Relaxed structures: HfSiC2

Films of HfSiC2 with (11-20) faces were cut to different thicknesses. Each has the bulk's composition, and bare surfaces. Indices refer to the conventional cell of the ordered crystal (P3m1). The in-plane lattice was held at the bulk's, and all atoms relaxed.

HfSiC2 (P3m1), relaxed in r2SCAN (VASP):
{"group": "P3m1", "cell": {"a": 3.365, "c": 5.339}, "sites": [["C", "1a", 0, 0, 0.3507], ["C", "1c", "2/3", "1/3", 0.9063], ["Hf", "1c", "2/3", "1/3", 0.4884], ["Si", "1a", 0, 0, 0.0046]]}

The (11-20) surface of HfSiC2 (P3m1), 5.0 Å film, relaxed in r2SCAN (VASP):
12
Lattice="5.3384 0 0 0 5.8288 0 0 0 16.3563" pbc="T T F"
Hf 2.746 0.984 6.373
C 3.461 4.843 6.381
C 0.668 0.846 6.711
Si 5.172 5.063 6.851
C 3.423 1.885 8.178
Si 5.331 1.878 8.178
C 0.468 3.812 8.178
Hf 2.717 3.926 8.178
Si 5.172 5.063 9.505
C 0.668 0.846 9.645
Hf 2.746 0.984 9.983
C 3.461 4.843 9.975

The (11-20) surface of HfSiC2 (P3m1), 5.0 Å film, relaxed in PBEsol (VASP):
12
Lattice="5.313 0 0 0 5.8134 0 0 0 16.3563" pbc="T T F"
Hf 2.746 0.985 6.374
C 3.432 4.821 6.373
C 0.668 0.85 6.707
Si 5.146 5.048 6.854
Si 0.002 1.874 8.178
C 3.401 1.88 8.178
C 0.46 3.797 8.178
Hf 2.701 3.921 8.178
Si 5.146 5.048 9.503
C 0.668 0.85 9.649
Hf 2.746 0.985 9.983
C 3.432 4.821 9.984

The (11-20) surface of HfSiC2 (P3m1), 6.7 Å film, relaxed in r2SCAN (VASP):
16
Lattice="5.3384 0 0 0 5.8288 0 0 0 18.0344" pbc="T T F"
Hf 2.735 0.992 6.352
C 3.483 4.881 6.374
C 0.727 0.795 6.874
Si 5.167 5.049 6.939
C 3.437 1.928 8.084
Hf 2.702 3.932 8.125
Si 5.309 1.913 8.175
C 0.464 3.827 8.187
C 0.464 0.912 9.848
Hf 2.702 1.018 9.909
Si 5.309 4.827 9.859
C 3.437 4.842 9.95
Si 5.167 2.134 11.095
C 0.727 3.709 11.16
C 3.483 1.966 11.66
Hf 2.735 3.906 11.682

The (11-20) surface of HfSiC2 (P3m1), 6.7 Å film, relaxed in PBEsol (VASP):
16
Lattice="5.313 0 0 0 5.8134 0 0 0 18.0344" pbc="T T F"
Hf 2.733 0.994 6.354
C 3.452 4.859 6.366
C 0.73 0.795 6.873
Si 5.138 5.035 6.943
C 3.418 1.924 8.086
Hf 2.688 3.926 8.13
Si 5.293 1.908 8.184
C 0.458 3.813 8.195
C 0.458 0.907 9.839
Hf 2.688 1.019 9.905
C 3.418 4.831 9.948
Si 5.293 4.814 9.85
Si 5.138 2.128 11.091
C 0.73 3.702 11.161
C 3.452 1.952 11.668
Hf 2.733 3.901 11.681

The (11-20) surface of HfSiC2 (P3m1), 8.4 Å film, relaxed in r2SCAN (VASP):
20
Lattice="5.3384 0 0 0 5.8288 0 0 0 19.7125" pbc="T T F"
Hf 2.746 0.991 6.335
C 3.535 4.889 6.329
C 0.766 0.786 6.926
Si 5.188 5.055 6.971
C 3.441 1.936 8.056
Hf 2.697 3.931 8.053
Si 5.303 1.906 8.236
C 0.465 3.824 8.255
C 0.424 0.978 9.856
Hf 2.697 0.997 9.856
C 3.388 4.831 9.856
Si 5.262 4.845 9.856
Si 5.303 1.906 11.477
C 0.465 3.824 11.457
C 3.441 1.936 11.656
Hf 2.697 3.931 11.659
Si 5.188 5.055 12.741
C 0.766 0.786 12.787
Hf 2.746 0.991 13.377
C 3.535 4.889 13.384

The (11-20) surface of HfSiC2 (P3m1), 8.4 Å film, relaxed in PBEsol (VASP):
20
Lattice="5.313 0 0 0 5.8134 0 0 0 19.7125" pbc="T T F"
Hf 2.743 0.994 6.337
C 3.506 4.869 6.319
C 0.77 0.784 6.932
Si 5.159 5.039 6.979
C 3.422 1.933 8.058
Hf 2.681 3.927 8.057
Si 5.286 1.902 8.241
C 0.459 3.809 8.262
C 0.42 0.967 9.856
Hf 2.687 0.998 9.856
C 3.367 4.819 9.856
Si 5.247 4.835 9.856
Si 5.286 1.902 11.472
C 0.459 3.809 11.45
C 3.422 1.933 11.654
Hf 2.681 3.927 11.656
Si 5.159 5.039 12.734
C 0.77 0.784 12.781
Hf 2.743 0.994 13.376
C 3.506 4.869 13.394

The (11-20) surface of HfSiC2 (P3m1), 10.1 Å film, relaxed in r2SCAN (VASP):
24
Lattice="5.3384 0 0 0 5.8288 0 0 0 21.3906" pbc="T T F"
Hf 2.765 0.997 6.326
C 3.586 4.915 6.32
C 0.835 0.757 7.036
Si 5.22 5.045 7.016
C 3.489 1.959 8.011
Hf 2.701 3.946 8.028
Si 5.321 1.913 8.285
C 0.478 3.817 8.298
Hf 2.66 0.989 9.758
C 3.348 4.834 9.84
C 0.408 0.959 9.93
Si 5.222 4.841 9.909
Si 5.222 1.927 11.482
C 0.408 3.874 11.461
C 3.348 1.919 11.551
Hf 2.66 3.904 11.633
C 0.478 0.902 13.093
Si 5.321 4.827 13.106
Hf 2.701 1.031 13.363
C 3.489 4.874 13.38
Si 5.22 2.131 14.374
C 0.835 3.671 14.355
C 3.586 2.001 15.07
Hf 2.765 3.912 15.064

The (11-20) surface of HfSiC2 (P3m1), 10.1 Å film, relaxed in PBEsol (VASP):
24
Lattice="5.313 0 0 0 5.8134 0 0 0 21.3906" pbc="T T F"
Hf 2.76 1.003 6.329
C 3.561 4.901 6.312
Si 5.192 5.029 7.031
C 0.85 0.747 7.065
C 3.475 1.96 8.009
Hf 2.683 3.944 8.031
Si 5.304 1.907 8.301
C 0.472 3.801 8.313
Hf 2.645 0.991 9.752
C 3.32 4.821 9.842
C 0.399 0.948 9.935
Si 5.201 4.829 9.907
C 3.32 1.915 11.549
Si 5.201 1.922 11.484
C 0.399 3.854 11.455
Hf 2.645 3.898 11.639
C 0.472 0.894 13.078
Si 5.304 4.814 13.09
Hf 2.683 1.038 13.36
C 3.475 4.867 13.381
C 0.85 3.654 14.326
Si 5.192 2.122 14.36
C 3.561 1.994 15.079
Hf 2.76 3.909 15.062
